Relaxed structures: In2Ga5Sb7

One point defect at a time was put into In2Ga5Sb7: Ga-on-In antisite (site 1 of 2); Sb vacancy (site 3 of 7). The perfect cell has 28 atoms. Its lattice was held, and the atoms relaxed.

In2Ga5Sb7 (P1), relaxed in r2SCAN+D3(BJ):
28
Lattice="7.2785 -2.1947 -0.0039 -0.004 -8.7923 -0.0029 1.3272 -4.3999 -13.1523" pbc="T T T"
In 8.557 -10.991 -13.116
In 8.559 -6.594 -13.114
Sb 5.828 -10.992 -12.508
Sb 5.83 -6.596 -12.506
Ga 5.251 -13.19 -11.137
Ga 5.253 -8.794 -11.136
Sb 2.656 -8.794 -10.66
Sb 2.658 -4.398 -10.658
Ga 1.978 -10.992 -9.327
Ga 1.98 -6.596 -9.326
Sb 6.633 -13.189 -8.875
Sb 6.635 -8.792 -8.874
Ga 5.971 -10.99 -7.521
Ga 5.973 -6.594 -7.52
Sb 3.343 -10.992 -7.057
Sb 3.345 -6.595 -7.056
Ga 2.676 -8.793 -5.712
Ga 2.678 -4.397 -5.71
Sb 7.337 -10.989 -5.243
Sb 7.339 -6.593 -5.242
Ga 6.652 -8.79 -3.908
Ga 6.654 -4.394 -3.906
Sb 4.058 -8.792 -3.461
Sb 4.059 -4.396 -3.46
In 3.33 -6.593 -1.91
In 3.332 -2.197 -1.909
Sb 0.564 -6.594 -1.554
Sb 0.566 -2.198 -1.553

A neutral Ga-on-In antisite (site 1 of 2) in In2Ga5Sb7 (P1), 28-atom cell, relaxed in r2SCAN:
28
Lattice="7.3225 -2.2068 -0.011 0.0007 -8.8251 -0.0006 1.3512 -4.4136 -13.2431" pbc="T T T"
In 8.633 -11.033 -13.214
Ga 8.627 -6.622 -13.218
Sb 5.892 -11.032 -12.6
Sb 6.018 -6.621 -12.634
Ga 5.308 -13.26 -11.251
Ga 5.335 -8.805 -11.23
Sb 2.655 -4.426 -10.87
Sb 2.714 -8.814 -10.75
Ga 2.013 -11.051 -9.45
Ga 2.005 -6.599 -9.429
Sb 6.688 -13.246 -8.955
Sb 6.695 -8.821 -8.931
Ga 6.018 -11.038 -7.581
Ga 6.028 -6.614 -7.545
Sb 3.363 -11.048 -7.139
Sb 3.368 -6.604 -7.126
Ga 2.688 -8.828 -5.784
Ga 2.694 -4.409 -5.741
Sb 7.377 -11.039 -5.276
Sb 7.387 -6.614 -5.224
Ga 6.697 -8.846 -3.894
Ga 6.69 -4.393 -3.869
Sb 4.075 -8.825 -3.507
Sb 4.059 -4.413 -3.458
In 3.32 -6.64 -1.913
In 3.35 -2.184 -1.905
Sb 0.536 -6.71 -1.479
Sb 0.56 -2.117 -1.468

A neutral Ga-on-In antisite (site 1 of 2) in In2Ga5Sb7 (P1), 28-atom cell, relaxed in PBEsol:
28
Lattice="7.3028 -2.1975 0.0021 -0.0027 -8.7991 -0.0022 1.3217 -4.4024 -13.1703" pbc="T T T"
In 8.585 -10.999 -13.128
Ga 8.58 -6.602 -13.128
Sb 5.979 -6.601 -12.559
Sb 5.853 -11 -12.525
Ga 5.269 -13.222 -11.182
Ga 5.298 -8.778 -11.162
Sb 2.628 -4.414 -10.808
Sb 2.684 -8.789 -10.691
Ga 1.983 -11.02 -9.398
Ga 1.978 -6.579 -9.374
Sb 6.649 -13.206 -8.898
Sb 6.657 -8.793 -8.874
Ga 5.981 -11.005 -7.531
Ga 5.994 -6.593 -7.493
Sb 3.337 -11.016 -7.099
Sb 3.344 -6.584 -7.085
Ga 2.663 -8.802 -5.75
Ga 2.672 -4.396 -5.704
Sb 7.343 -11.005 -5.239
Sb 7.355 -6.592 -5.185
Ga 6.67 -8.817 -3.861
Ga 6.663 -4.379 -3.835
Sb 4.054 -8.798 -3.484
Sb 4.04 -4.399 -3.433
In 3.305 -6.62 -1.893
In 3.337 -2.176 -1.885
Sb 0.532 -6.691 -1.473
Sb 0.558 -2.11 -1.461

A neutral Ga-on-In antisite (site 1 of 2) in In2Ga5Sb7 (P1), 28-atom cell, relaxed in r2SCAN+D3(BJ):
28
Lattice="7.2785 -2.1947 -0.0039 -0.004 -8.7923 -0.0029 1.3272 -4.3999 -13.1523" pbc="T T T"
In 8.564 -10.991 -13.118
Ga 8.56 -6.596 -13.12
Sb 5.836 -10.991 -12.507
Sb 5.966 -6.596 -12.541
Ga 5.258 -13.211 -11.17
Ga 5.288 -8.772 -11.149
Sb 2.625 -4.411 -10.794
Sb 2.681 -8.782 -10.674
Ga 1.985 -11.012 -9.389
Ga 1.979 -6.575 -9.364
Sb 6.632 -13.196 -8.888
Sb 6.641 -8.786 -8.863
Ga 5.969 -10.997 -7.526
Ga 5.982 -6.587 -7.488
Sb 3.33 -11.008 -7.091
Sb 3.337 -6.578 -7.076
Ga 2.662 -8.796 -5.748
Ga 2.67 -4.393 -5.701
Sb 7.324 -10.996 -5.236
Sb 7.335 -6.587 -5.181
Ga 6.651 -8.811 -3.865
Ga 6.646 -4.374 -3.839
Sb 4.043 -8.791 -3.484
Sb 4.029 -4.395 -3.432
In 3.297 -6.615 -1.898
In 3.328 -2.174 -1.888
Sb 0.526 -6.686 -1.471
Sb 0.553 -2.108 -1.458

A neutral Sb vacancy (site 3 of 7) in In2Ga5Sb7 (P1), 28-atom cell, relaxed in r2SCAN:
27
Lattice="7.3225 -2.2068 -0.011 0.0007 -8.8251 -0.0006 1.3512 -4.4136 -13.2431" pbc="T T T"
In 1.415 -8.686 -13.21
In 8.655 -6.735 -13.241
Sb 5.814 -6.761 -12.969
Sb 5.971 -11.021 -12.545
Ga 5.354 -13.383 -11.367
Ga 5.302 -8.739 -11.242
Sb 2.73 -4.388 -10.753
Sb 2.698 -8.751 -10.648
Ga 2.008 -11.017 -9.381
Ga 1.996 -6.506 -9.283
Sb 6.666 -13.233 -8.995
Sb 6.649 -8.733 -8.906
Ga 5.996 -10.991 -7.595
Ga 5.941 -6.522 -7.507
Sb 3.352 -10.951 -7.058
Sb 3.296 -6.388 -6.899
Ga 2.683 -8.714 -5.732
Ga 2.582 -4.145 -5.404
Sb 7.35 -10.986 -5.262
Sb 7.187 -6.374 -5.132
Ga 6.669 -8.724 -3.993
Ga 6.495 -4.186 -3.606
Sb 4.081 -9.057 -3.494
In 3.81 -3.126 -2.877
In 3.205 -7.117 -1.665
Sb 0.989 -2.208 -1.635
Sb 0.486 -6.591 -1.545

A neutral Sb vacancy (site 3 of 7) in In2Ga5Sb7 (P1), 28-atom cell, relaxed in PBEsol:
27
Lattice="7.3028 -2.1975 0.0021 -0.0027 -8.7991 -0.0022 1.3217 -4.4024 -13.1703" pbc="T T T"
In 8.586 -6.721 -13.158
In 1.394 -8.623 -13.143
Sb 5.738 -6.747 -12.953
Sb 5.936 -10.977 -12.476
Ga 5.312 -13.351 -11.329
Ga 5.261 -8.7 -11.182
Sb 2.699 -4.375 -10.703
Sb 2.665 -8.724 -10.584
Ga 1.975 -10.989 -9.325
Ga 1.971 -6.486 -9.22
Sb 6.617 -13.195 -8.953
Sb 6.609 -8.699 -8.85
Ga 5.954 -10.959 -7.548
Ga 5.904 -6.497 -7.442
Sb 3.32 -10.923 -7.011
Sb 3.268 -6.355 -6.843
Ga 2.66 -8.687 -5.687
Ga 2.568 -4.133 -5.33
Sb 7.315 -10.965 -5.223
Sb 7.157 -6.332 -5.076
Ga 6.619 -8.698 -3.969
Ga 6.486 -4.168 -3.518
Sb 4.042 -9.074 -3.445
In 3.851 -3.192 -2.889
In 3.177 -7.087 -1.656
Sb 1.081 -2.173 -1.629
Sb 0.454 -6.56 -1.537

A neutral Sb vacancy (site 3 of 7) in In2Ga5Sb7 (P1), 28-atom cell, relaxed in r2SCAN+D3(BJ):
27
Lattice="7.2785 -2.1947 -0.0039 -0.004 -8.7923 -0.0029 1.3272 -4.3999 -13.1523" pbc="T T T"
In 8.6 -6.701 -13.152
In 1.393 -8.645 -13.117
Sb 5.767 -6.738 -12.893
Sb 5.917 -10.969 -12.463
Ga 5.305 -13.332 -11.306
Ga 5.257 -8.701 -11.163
Sb 2.703 -4.374 -10.678
Sb 2.667 -8.717 -10.566
Ga 1.982 -10.98 -9.316
Ga 1.971 -6.481 -9.211
Sb 6.608 -13.185 -8.941
Sb 6.594 -8.698 -8.837
Ga 5.944 -10.955 -7.544
Ga 5.89 -6.495 -7.452
Sb 3.316 -10.923 -7.003
Sb 3.261 -6.364 -6.835
Ga 2.655 -8.691 -5.689
Ga 2.564 -4.136 -5.336
Sb 7.29 -10.955 -5.221
Sb 7.132 -6.347 -5.089
Ga 6.615 -8.693 -3.97
Ga 6.435 -4.176 -3.567
Sb 4.043 -9.035 -3.458
In 3.783 -3.133 -2.833
In 3.193 -7.051 -1.679
Sb 0.994 -2.197 -1.632
Sb 0.479 -6.553 -1.543
